Relaxed structures: HfZrCl8

In HfZrCl8, a fraction x of the Zr atoms was replaced by Ti. Every composition used one cell of 20 atoms with 2 of these sites, and the atoms and the lattice relaxed.

HfZrCl8 (P-1), relaxed in rev-vdW-DF2 (CP2K):
{"group": "P-1", "cell": {"a": 6.27, "b": 7.335, "c": 11.908, "alpha": 89.99, "beta": 78.82, "gamma": 90.0}, "sites": [["Cl", "2i", 0.0156, 0.6299, 0.2445], ["Cl", "2i", 0.0172, 0.8893, 0.7505], ["Cl", "2i", 0.236, 0.8904, 0.9982], ["Cl", "2i", 0.2377, 0.6343, 0.5074], ["Cl", "2i", 0.2658, 0.37, 0.9931], ["Cl", "2i", 0.2673, 0.1099, 0.5023], ["Cl", "2i", 0.4856, 0.1089, 0.7463], ["Cl", "2i", 0.4873, 0.3656, 0.2585], ["Hf", "2i", 0.3744, 0.8352, 0.6246], ["Zr", "2i", 0.1243, 0.1694, 0.8745]]}

Hf2ZrTiCl16 (P1), relaxed in rev-vdW-DF2 (CP2K):
20
Lattice="-1.232 -0.0024 6.1031 -0.0005 -7.3007 0.003 11.8012 0.0028 -0.0017" pbc="T T T"
Cl 8.988 -2.593 0.028
Cl 2.921 -0.816 0.08
Zr 1.293 -6.073 0.734
Cl 11.488 -0.825 1.356
Cl 5.54 -2.693 1.459
Cl 5.564 -6.516 1.64
Cl -0.274 -4.596 1.636
Hf 3.969 -1.217 2.283
Cl 2.376 -6.521 2.961
Cl 8.174 -4.632 2.971
Cl 2.399 -2.691 3.117
Cl 8.219 -0.823 3.218
Hf 6.633 -6.114 3.85
Cl 10.727 -2.591 4.539
Cl 5.027 -0.816 4.494
Cl 10.785 -6.53 4.642
Cl 5.076 -4.632 4.693
Ti 9.243 -1.199 5.343
Cl 7.7 -6.526 6.026
Cl 1.64 -4.594 5.972

HfTiCl8 (P-1), relaxed in rev-vdW-DF2 (CP2K):
{"group": "P-1", "cell": {"a": 6.187, "b": 7.259, "c": 11.677, "alpha": 89.82, "beta": 78.44, "gamma": 89.76}, "sites": [["Cl", "2i", 0.0101, 0.8921, 0.7558], ["Cl", "2i", 0.011, 0.644, 0.236], ["Cl", "2i", 0.2257, 0.8904, 0.9988], ["Cl", "2i", 0.2341, 0.6309, 0.5086], ["Cl", "2i", 0.2555, 0.3544, 0.9891], ["Cl", "2i", 0.2643, 0.1095, 0.5009], ["Cl", "2i", 0.4715, 0.1092, 0.7537], ["Cl", "2i", 0.4871, 0.3702, 0.2539], ["Hf", "2i", 0.3705, 0.8345, 0.628], ["Ti", "2i", 0.1194, 0.1626, 0.8777]]}
